Relaxed structures: La2NiZn3

In La2NiZn3, one Zn atom in 12 (next to 1 Ni and 2 Zn) was replaced by Ga or Cd. All runs used one cell of 24 atoms, in which the atoms and the lattice relaxed.

La2NiZn3 (Pmm2), relaxed in r2SCAN (our DFT code):
{"group": "Pmm2", "cell": {"a": 3.842, "b": 4.462, "c": 7.652}, "sites": [["La", "1a", 0, 0, 0.0009], ["La", "1b", 0, 0.5, 0.5413], ["Ni", "1c", 0.5, 0, 0.6958], ["Zn", "1c", 0.5, 0, 0.363], ["Zn", "1d", 0.5, 0.5, 0.1958], ["Zn", "1d", 0.5, 0.5, 0.8574]]}

La2NiZn3 (Pmm2), relaxed in PBEsol (our DFT code):
{"group": "Pmm2", "cell": {"a": 3.694, "b": 4.439, "c": 7.632}, "sites": [["La", "1a", 0, 0, 0.0018], ["La", "1b", 0, 0.5, 0.5416], ["Ni", "1c", 0.5, 0, 0.6954], ["Zn", "1c", 0.5, 0, 0.3626], ["Zn", "1d", 0.5, 0.5, 0.1951], ["Zn", "1d", 0.5, 0.5, 0.8578]]}

La2NiZn3 (Pmm2), relaxed in BEEF-vdW (VASP):
{"group": "Pmm2", "cell": {"a": 3.78, "b": 4.551, "c": 7.859}, "sites": [["La", "1a", 0, 0, 0.0026], ["La", "1b", 0, 0.5, 0.5417], ["Ni", "1c", 0.5, 0, 0.6943], ["Zn", "1c", 0.5, 0, 0.3628], ["Zn", "1d", 0.5, 0.5, 0.195], ["Zn", "1d", 0.5, 0.5, 0.8577]]}

La2NiZn3 (Pmm2), relaxed in r2SCAN+SOC (our DFT code):
{"group": "Pmm2", "cell": {"a": 3.85, "b": 4.456, "c": 7.648}, "sites": [["La", "1a", 0, 0, 0.0013], ["La", "1b", 0, 0.5, 0.5411], ["Ni", "1c", 0.5, 0, 0.696], ["Zn", "1c", 0.5, 0, 0.3632], ["Zn", "1d", 0.5, 0.5, 0.1956], ["Zn", "1d", 0.5, 0.5, 0.857]]}

La2NiZn3 (Pmm2), relaxed in HSE06 (our DFT code):
{"group": "Pmm2", "cell": {"a": 3.74, "b": 4.576, "c": 7.787}, "sites": [["La", "1a", 0, 0, 0.9949], ["La", "1b", 0, 0.5, 0.5431], ["Ni", "1c", 0.5, 0, 0.6997], ["Zn", "1c", 0.5, 0, 0.3626], ["Zn", "1d", 0.5, 0.5, 0.1959], ["Zn", "1d", 0.5, 0.5, 0.8579]]}

La2NiZn3 (Pmm2), relaxed in HSEsol (our DFT code):
{"group": "Pmm2", "cell": {"a": 3.674, "b": 4.525, "c": 7.69}, "sites": [["La", "1a", 0, 0, 0.9957], ["La", "1b", 0, 0.5, 0.5427], ["Ni", "1c", 0.5, 0, 0.6998], ["Zn", "1c", 0.5, 0, 0.3624], ["Zn", "1d", 0.5, 0.5, 0.1956], ["Zn", "1d", 0.5, 0.5, 0.8581]]}

Ga substituting for Zn (next to 1 Ni and 2 Zn) in La2NiZn3 (Pmm2), 1 in 12, relaxed in r2SCAN (our DFT code):
{"group": "Fmm2", "cell": {"a": 8.886, "b": 15.492, "c": 15.298}, "sites": [["Ga", "4a", 0, 0, 0.8061], ["La", "8c", 0, 0.1245, 0.6256], ["La", "8c", 0, 0.1247, 0.1268], ["La", "16e", 0.2498, 0.1248, 0.8953], ["Ni", "4a", 0, 0, 0.4727], ["Ni", "4a", 0, 0, 0.9702], ["Ni", "8c", 0, 0.2496, 0.4734], ["Zn", "4a", 0, 0, 0.3062], ["Zn", "8b", 0.25, 0.25, 0.0538], ["Zn", "8b", 0.25, 0.25, 0.2229], ["Zn", "8c", 0, 0.2492, 0.8072], ["Zn", "8d", 0.2484, 0, 0.0535], ["Zn", "8d", 0.2498, 0, 0.7227]]}

Ga substituting for Zn (next to 1 Ni and 2 Zn) in La2NiZn3 (Pmm2), 1 in 12, relaxed in PBEsol (our DFT code):
{"group": "Fmm2", "cell": {"a": 8.858, "b": 14.81, "c": 15.294}, "sites": [["Ga", "4a", 0, 0, 0.443], ["La", "8c", 0, 0.1246, 0.6243], ["La", "8c", 0, 0.1249, 0.1235], ["La", "16e", 0.2472, 0.1248, 0.8542], ["Ni", "4a", 0, 0, 0.2795], ["Ni", "4a", 0, 0, 0.7782], ["Ni", "8c", 0, 0.2498, 0.277], ["Zn", "4a", 0, 0, 0.9448], ["Zn", "8b", 0.25, 0.25, 0.0274], ["Zn", "8b", 0.25, 0.25, 0.1959], ["Zn", "8c", 0, 0.2464, 0.4431], ["Zn", "8d", 0.2485, 0, 0.196], ["Zn", "8d", 0.2497, 0, 0.5276]]}

Ga substituting for Zn (next to 1 Ni and 2 Zn) in La2NiZn3 (Pmm2), 1 in 12, relaxed in BEEF-vdW (VASP):
{"group": "Fmm2", "cell": {"a": 9.07, "b": 15.193, "c": 15.718}, "sites": [["Ga", "4a", 0, 0, 0.4431], ["La", "8c", 0, 0.1241, 0.6235], ["La", "8c", 0, 0.1249, 0.1231], ["La", "16e", 0.2482, 0.1245, 0.8543], ["Ni", "4a", 0, 0, 0.2802], ["Ni", "4a", 0, 0, 0.7785], ["Ni", "8c", 0, 0.2498, 0.7774], ["Zn", "4a", 0, 0, 0.9444], ["Zn", "8b", 0.25, 0.25, 0.0275], ["Zn", "8b", 0.25, 0.25, 0.1961], ["Zn", "8c", 0, 0.2476, 0.443], ["Zn", "8d", 0.2484, 0, 0.1961], ["Zn", "8d", 0.2497, 0, 0.5275]]}

Ga substituting for Zn (next to 1 Ni and 2 Zn) in La2NiZn3 (Pmm2), 1 in 12, relaxed in r2SCAN+SOC (our DFT code):
{"group": "Fmm2", "cell": {"a": 8.894, "b": 15.46, "c": 15.3}, "sites": [["Ga", "4a", 0, 0, 0.8061], ["La", "8c", 0, 0.1244, 0.6256], ["La", "8c", 0, 0.1248, 0.1268], ["La", "16e", 0.2499, 0.1248, 0.8953], ["Ni", "4a", 0, 0, 0.4729], ["Ni", "4a", 0, 0, 0.9703], ["Ni", "8c", 0, 0.2496, 0.4734], ["Zn", "4a", 0, 0, 0.3062], ["Zn", "8b", 0.25, 0.25, 0.0538], ["Zn", "8b", 0.25, 0.25, 0.2228], ["Zn", "8c", 0, 0.2492, 0.8071], ["Zn", "8d", 0.2482, 0, 0.0536], ["Zn", "8d", 0.2498, 0, 0.7227]]}

Ga substituting for Zn (next to 1 Ni and 2 Zn) in La2NiZn3 (Pmm2), 1 in 12, relaxed in HSE06 (our DFT code):
{"group": "Fmm2", "cell": {"a": 9.077, "b": 14.972, "c": 15.672}, "sites": [["Ga", "4a", 0, 0, 0.4432], ["La", "8c", 0, 0.1239, 0.6268], ["La", "8c", 0, 0.1253, 0.1256], ["La", "16e", 0.2484, 0.1244, 0.8536], ["Ni", "4a", 0, 0, 0.2796], ["Ni", "4a", 0, 0, 0.7771], ["Ni", "8c", 0, 0.2497, 0.7755], ["Zn", "4a", 0, 0, 0.9447], ["Zn", "8b", 0.25, 0.25, 0.0269], ["Zn", "8b", 0.25, 0.25, 0.1958], ["Zn", "8c", 0, 0.2465, 0.4429], ["Zn", "8d", 0.2476, 0, 0.1958], ["Zn", "8d", 0.249, 0, 0.5271]]}

Ga substituting for Zn (next to 1 Ni and 2 Zn) in La2NiZn3 (Pmm2), 1 in 12, relaxed in HSEsol (our DFT code):
{"group": "Fmm2", "cell": {"a": 8.989, "b": 14.685, "c": 15.476}, "sites": [["Ga", "4a", 0, 0, 0.4426], ["La", "8c", 0, 0.124, 0.6266], ["La", "8c", 0, 0.1255, 0.1256], ["La", "16e", 0.2466, 0.1246, 0.8537], ["Ni", "4a", 0, 0, 0.2789], ["Ni", "4a", 0, 0, 0.7773], ["Ni", "8c", 0, 0.2499, 0.2754], ["Zn", "4a", 0, 0, 0.9453], ["Zn", "8b", 0.25, 0.25, 0.027], ["Zn", "8b", 0.25, 0.25, 0.1957], ["Zn", "8c", 0, 0.2451, 0.4432], ["Zn", "8d", 0.2476, 0, 0.1957], ["Zn", "8d", 0.2488, 0, 0.5272]]}

Cd substituting for Zn (next to 1 Ni and 2 Zn) in La2NiZn3 (Pmm2), 1 in 12, relaxed in r2SCAN (our DFT code):
{"group": "Fmm2", "cell": {"a": 9.058, "b": 15.227, "c": 15.399}, "sites": [["Cd", "4a", 0, 0, 0.4403], ["La", "8c", 0, 0.1255, 0.6256], ["La", "8c", 0, 0.1263, 0.1277], ["La", "16e", 0.236, 0.1274, 0.8537], ["Ni", "4a", 0, 0, 0.2658], ["Ni", "4a", 0, 0, 0.7794], ["Ni", "8c", 0, 0.2494, 0.2766], ["Zn", "4a", 0, 0, 0.9457], ["Zn", "8b", 0.25, 0.25, 0.0271], ["Zn", "8b", 0.25, 0.25, 0.1956], ["Zn", "8c", 0, 0.2414, 0.4436], ["Zn", "8d", 0.2427, 0, 0.0296], ["Zn", "8d", 0.249, 0, 0.6971]]}

Cd substituting for Zn (next to 1 Ni and 2 Zn) in La2NiZn3 (Pmm2), 1 in 12, relaxed in PBEsol (our DFT code):
{"group": "Fmm2", "cell": {"a": 8.994, "b": 14.703, "c": 15.334}, "sites": [["Cd", "4a", 0, 0, 0.4406], ["La", "8c", 0, 0.1257, 0.6255], ["La", "8c", 0, 0.1263, 0.1267], ["La", "16e", 0.2364, 0.1274, 0.8536], ["Ni", "4a", 0, 0, 0.2667], ["Ni", "4a", 0, 0, 0.7794], ["Ni", "8c", 0, 0.2485, 0.2768], ["Zn", "4a", 0, 0, 0.9461], ["Zn", "8b", 0.25, 0.25, 0.0273], ["Zn", "8b", 0.25, 0.25, 0.1955], ["Zn", "8c", 0, 0.2406, 0.4438], ["Zn", "8d", 0.2437, 0, 0.0298], ["Zn", "8d", 0.2489, 0, 0.6969]]}

Cd substituting for Zn (next to 1 Ni and 2 Zn) in La2NiZn3 (Pmm2), 1 in 12, relaxed in BEEF-vdW (VASP):
{"group": "Fmm2", "cell": {"a": 9.225, "b": 15.055, "c": 15.793}, "sites": [["Cd", "4a", 0, 0, 0.441], ["La", "8c", 0, 0.1257, 0.6261], ["La", "8c", 0, 0.1264, 0.1264], ["La", "16e", 0.237, 0.1272, 0.8532], ["Ni", "4a", 0, 0, 0.2675], ["Ni", "4a", 0, 0, 0.7793], ["Ni", "8c", 0, 0.2489, 0.2774], ["Zn", "4a", 0, 0, 0.9454], ["Zn", "8b", 0.25, 0.25, 0.0272], ["Zn", "8b", 0.25, 0.25, 0.1955], ["Zn", "8c", 0, 0.2415, 0.4436], ["Zn", "8d", 0.2432, 0, 0.0299], ["Zn", "8d", 0.2493, 0, 0.6968]]}

Cd substituting for Zn (next to 1 Ni and 2 Zn) in La2NiZn3 (Pmm2), 1 in 12, relaxed in r2SCAN+SOC (our DFT code):
{"group": "Fmm2", "cell": {"a": 9.043, "b": 15.285, "c": 15.373}, "sites": [["Cd", "4a", 0, 0, 0.4406], ["La", "8c", 0, 0.1256, 0.6256], ["La", "8c", 0, 0.1261, 0.1273], ["La", "16e", 0.2366, 0.1272, 0.8538], ["Ni", "4a", 0, 0, 0.2661], ["Ni", "4a", 0, 0, 0.7792], ["Ni", "8c", 0, 0.2496, 0.2765], ["Zn", "4a", 0, 0, 0.9455], ["Zn", "8b", 0.25, 0.25, 0.0271], ["Zn", "8b", 0.25, 0.25, 0.1957], ["Zn", "8c", 0, 0.242, 0.4436], ["Zn", "8d", 0.2427, 0, 0.0296], ["Zn", "8d", 0.2489, 0, 0.6971]]}

Cd substituting for Zn (next to 1 Ni and 2 Zn) in La2NiZn3 (Pmm2), 1 in 12, relaxed in HSE06 (our DFT code):
{"group": "Fmm2", "cell": {"a": 9.244, "b": 14.935, "c": 15.638}, "sites": [["Cd", "4a", 0, 0, 0.4399], ["La", "8c", 0, 0.1254, 0.6275], ["La", "8c", 0, 0.1259, 0.1304], ["La", "16e", 0.2336, 0.1273, 0.8529], ["Ni", "4a", 0, 0, 0.2649], ["Ni", "4a", 0, 0, 0.7791], ["Ni", "8c", 0, 0.2492, 0.2747], ["Zn", "4a", 0, 0, 0.9469], ["Zn", "8b", 0.25, 0.25, 0.0269], ["Zn", "8b", 0.25, 0.25, 0.1953], ["Zn", "8c", 0, 0.2387, 0.4432], ["Zn", "8d", 0.2443, 0, 0.0293], ["Zn", "8d", 0.249, 0, 0.6971]]}

Cd substituting for Zn (next to 1 Ni and 2 Zn) in La2NiZn3 (Pmm2), 1 in 12, relaxed in HSEsol (our DFT code):
{"group": "Fmm2", "cell": {"a": 9.13, "b": 14.678, "c": 15.448}, "sites": [["Cd", "4a", 0, 0, 0.4395], ["La", "8c", 0, 0.1255, 0.6268], ["La", "8c", 0, 0.1261, 0.1301], ["La", "16e", 0.233, 0.1276, 0.8532], ["Ni", "4a", 0, 0, 0.2647], ["Ni", "4a", 0, 0, 0.7796], ["Ni", "8c", 0, 0.2485, 0.2749], ["Zn", "4a", 0, 0, 0.9474], ["Zn", "8b", 0.25, 0.25, 0.0271], ["Zn", "8b", 0.25, 0.25, 0.1952], ["Zn", "8c", 0, 0.2377, 0.4434], ["Zn", "8d", 0.2447, 0, 0.0293], ["Zn", "8d", 0.2487, 0, 0.6971]]}
